Relaxed structures: Cd2AsCl

Films of Cd2AsCl with (11-20) faces were cut to different thicknesses. Each has the bulk's composition, and bare surfaces. Indices refer to the conventional cell of the ordered crystal (P3m1). The in-plane lattice was held at the bulk's, and all atoms relaxed.

Cd2AsCl (P3m1), relaxed in PBE (VASP):
{"group": "P3m1", "cell": {"a": 4.506, "c": 7.041}, "sites": [["As", "1b", "1/3", "2/3", 0.9023], ["Cd", "1a", 0, 0, 0.9365], ["Cd", "1b", "1/3", "2/3", 0.5366], ["Cl", "1a", 0, 0, 0.3763]]}

The (11-20) surface of Cd2AsCl (P3m1), 4.5 Å film, relaxed in PBE (VASP):
8
Lattice="7.0411 0 0 0 7.8048 0 0 0 15.2473" pbc="T T F"
As 0.721 4.148 5.943
Cd 3.095 4.221 6.826
Cl 4.571 6.334 7.262
Cd 0.403 2.208 7.632
Cd 0.403 6.11 7.615
Cl 4.571 2.432 7.985
Cd 3.095 0.319 8.422
As 0.721 0.245 9.304

The (11-20) surface of Cd2AsCl (P3m1), 6.7 Å film, relaxed in PBE (VASP):
12
Lattice="7.0411 0 0 0 7.8048 0 0 0 17.4946" pbc="T T F"
As 0.721 3.702 6.166
Cd 3.119 4.221 6.821
Cl 4.529 6.387 6.868
Cd 0.394 6.115 7.038
Cd 3.256 0.03 8.747
As 0.698 0.252 8.747
Cl 4.415 2.667 8.747
Cd 0.472 3.028 8.747
Cd 0.394 6.115 10.457
Cl 4.529 6.387 10.627
Cd 3.119 4.221 10.673
As 0.721 3.702 11.328

The (11-20) surface of Cd2AsCl (P3m1), 9.0 Å film, relaxed in PBE (VASP):
16
Lattice="7.0411 0 0 0 7.8048 0 0 0 19.742" pbc="T T F"
As 0.77 3.909 5.941
Cd 3.112 4.178 6.893
Cl 4.561 6.339 7.209
Cd 0.432 6.071 7.323
Cd 0.43 2.702 8.276
Cl 4.414 2.609 8.659
Cd 3.201 0.048 8.829
As 0.658 0.161 9.07
As 0.658 4.063 10.671
Cd 3.201 3.95 10.913
Cl 4.414 6.511 11.083
Cd 0.43 6.604 11.466
Cd 0.432 2.169 12.419
Cl 4.561 2.437 12.533
Cd 3.112 0.276 12.849
As 0.77 0.006 13.801
